Computed properties of CdV2O6 (P-31m)

This crystal was built from CaV2O6 (P-31m) by replacing Ca by Cd.

We optimised the atoms and lattice with plane-wave r2SCAN in VASP, keeping the symmetry. We then ran the hybrid HSE06 (VASP) on the result. For comparison we relaxed it with PBEsol (Quantum ESPRESSO).

Computing times, on virtual CPUs of a shared Intel Xeon server
Method | k-points | One run
r2SCAN (VASP) | 7×7×6 | not given
r2SCAN (GPAW) | 7×7×6 | 5 min on 8 CPUs
PBEsol (Quantum ESPRESSO) | 7×7×6 | not given
HSE06 (VASP) | 4×4×3 | not given
One run is the wall time to compute the 9-atom cell from scratch, at fixed geometry with those k-points, plus any analysis of its bands, orbitals and charges, which differs between methods.

A machine-learned potential finds that this structure, once disturbed, distorts and gains at least 33 meV per atom.

The crystal is trigonal (P-31m). Its primitive cell in extended XYZ format, in Å:
9
Lattice="4.9282 0 0 -2.4641 4.2679 0 0 0 4.8133" pbc="T T T"
O 1.842 0 1.372
O 3.087 0 3.441
O -0.921 1.595 1.372
O -1.543 2.673 3.441
O 1.543 2.673 1.372
O 0.921 1.595 3.441
Cd 0 0 0
V 0 2.845 2.407
V 2.464 1.423 2.407

V has 6 O at 1.87 Å; Cd has 6 O at 2.30 Å.

At 0 K, the machine-learned potential CHGNet 0.3.0 finds it unstable, with imaginary vibration at the zone centre (down to 186i cm⁻¹).

Property | r2SCAN | HSE06 | PBEsol
Band gap (eV) | 1.73 | 2.72 | 1.46
Formation energy (eV/atom) | −2.255 | n/a | −2.076
Volume per atom (Å³) | 11.25 | n/a | 11.10
Harmonic-mean hole mass (m_e) | 0.91 | n/a | 0.83

In r2SCAN the gap is indirect; the valence edge is mainly O p; the conduction edge is mainly V d.

A sample of this composition has been made, with a cell that fits C2/m (quoted by Bouloux et al., 1969).